Orthorhombic Co2Pt2Cu from first principles

The starting structure is that of Co (Fm-3m), with 2/5 of the Co replaced by Pt and 1/5 of the Co replaced by Cu in one ordered arrangement.

The geometry is from r2SCAN (our DFT code, 500 eV cutoff) under symmetry constraints. Single-point runs followed with the hybrid HSE06 (our DFT code). Values from PBEsol (our DFT code) and the machine-learned potential SevenNet-0 follow a separate relaxation.

Computing times, on virtual CPUs of a shared AMD EPYC server
Method | k-points | One run
r2SCAN (our DFT code) | 14×14×14 | 2.3 min on 6 CPUs
r2SCAN (VASP) | 14×14×14 | not given
PBEsol (our DFT code) | 14×14×14 | 2 min on 2 CPUs
r2SCAN (our DFT code, second run) | 14×14×14 | 2.5 min on 2 CPUs
HSE06 (our DFT code) | 13×13×13 | 8.4 min on 16 CPUs
HISS (our DFT code) | 13×13×13 | 2.9 min on 16 CPUs
SevenNet-0 | n/a | under 1 s on 1 CPU
PBEsol+DMFT (w2dynamics) | 14×14×14 | not given
One run is the wall time to compute the 5-atom cell from scratch, at fixed geometry with those k-points, plus any analysis of its bands, orbitals and charges, which differs between methods. DMFT's k-points and times are for primitive cells, which can have fewer atoms, and one run covers its bands and all the iterations of its loop.

r2SCAN tends to overstate a metal's moments. HSE06 tends to make a metal's bands too wide and its moments too large, so a GGA is often nearer to measurement. The density of states is a broadened average over interpolated bands, and can be 20% or more from the value at the Fermi level itself. Bulk Co2Pt2Cu was computed with parallel spins. At its relaxed geometry under PBEsol, one antiparallel start ends within 15 meV per magnetic atom, so the true order is left open.

Property | Method and value
Formation energy (eV/atom) | r2SCAN gives −0.026, PBEsol gives 0.013, SevenNet-0 gives 0.042
Spin moment per atom (μB) | r2SCAN gives 0.90, HSE06 gives 0.92, PBEsol gives 0.81
Volume per atom (Å³) | r2SCAN gives 13.06, PBEsol gives 12.68, SevenNet-0 gives 13.27
Bulk modulus (GPa) | PBEsol gives 236, SevenNet-0 gives 168
Density of states at E_F (states/eV per atom) | r2SCAN gives 0.73, HSE06 gives 0.34, PBEsol gives 1.04
Shear modulus (GPa) | PBEsol gives 72, SevenNet-0 gives 52

It has no band gap in r2SCAN, and the states at the Fermi level are mainly Co d and Pt d. It has none in HSE06 or HISS either. Dynamical mean-field theory (PBEsol+DMFT in w2dynamics; U = 7.3 eV and J = 0.88 eV on Co d) describes the paramagnet at 600 K. Such results depend on U and J. The paramagnet is a metal whose quasiparticles are damped, so its mass enhancement is rough. It has a mass enhancement of 3.4 and unscreened d moments of up to 1.4 μB.

At 0 K, PBEsol finds no imaginary vibration at the zone centre.

Orthorhombic, Imm2 (No. 44), with a = 2.674 Å, b = 3.643 Å, c = 13.408 Å
Co 2a (0, 0, 0.3924), 2a (0, 0, 0.8004)
Cu 2a (0, 0, 0.2074)
Pt 2a (0, 0, 0.9893), 2a (0, 0, 0.6105)